Crystal record: InSb3Te6 (R3m)

The starting structure is that of Sb2Te3 (R-3m), with 1/4 of the Sb replaced by In in one ordered arrangement.

Structure relaxed by PBE+D3(BJ) in the program VASP.

Computing times, on virtual CPUs of a shared server
Method | k-points | One run
PBE+D3(BJ) (VASP) | 8×8×8 | 3.3 min on 4 CPUs
r2SCAN (VASP) | 8×8×8 | 15 min on 12 CPUs
One run is the wall time to compute the 10-atom cell from scratch, at fixed geometry with those k-points, plus any analysis of its bands, orbitals and charges, which differs between methods.

The density of states is a broadened average over interpolated bands, and can be 20% or more from the value at the Fermi level itself. The orbitals' densities at the program's own Fermi level add up to more than the PBE+D3(BJ) density of states. Two such values in three are over 10% too low, and some by half.

{"space_group": "R3m (No. 160, hexagonal axes)", "abc_angstrom": [4.275, 4.275, 58.884], "angles": [90, 90, 120], "sites": [["In", "3a", 0, 0, 0.8], ["Sb", "3a", 0, 0, 0.7001], ["Sb", "3a", 0, 0, 0.199], ["Sb", "3a", 0, 0, 0.3002], ["Te", "3a", 0, 0, 0.6042], ["Te", "3a", 0, 0, 0.8946], ["Te", "3a", 0, 0, 0.9998], ["Te", "3a", 0, 0, 0.1073], ["Te", "3a", 0, 0, 0.3958], ["Te", "3a", 0, 0, 0.499]]}

Property | PBE+D3(BJ)
Formation energy (eV/atom) | −0.157
Volume per atom (Å³) | 31.07
Density of states at E_F (states/eV per atom) | 0.08

It has no band gap in PBE+D3(BJ).